Relaxed structures: Sr2FeI6

Hydrostatic pressure was applied to Sr2FeI6. The atoms and the lattice relaxed at each pressure.

Sr2FeI6 (Fm-3m), at 2 GPa, relaxed in LDA (VASP):
{"group": "Fm-3m", "cell": {"a": 10.26}, "sites": [["Fe", "4a", 0, 0, 0], ["I", "24e", 0, 0, 0.2449], ["Sr", "8c", 0.25, 0.25, 0.25]]}

Sr2FeI6 (Fm-3m), at 4 GPa, relaxed in LDA (VASP):
{"group": "Fm-3m", "cell": {"a": 10.123}, "sites": [["Fe", "4a", 0, 0, 0], ["I", "24e", 0, 0, 0.2464], ["Sr", "8c", 0.25, 0.25, 0.25]]}

Sr2FeI6 (Fm-3m), at 6 GPa, relaxed in LDA (VASP):
{"group": "Fm-3m", "cell": {"a": 10.009}, "sites": [["Fe", "4a", 0, 0, 0], ["I", "24e", 0, 0, 0.2475], ["Sr", "8c", 0.25, 0.25, 0.25]]}
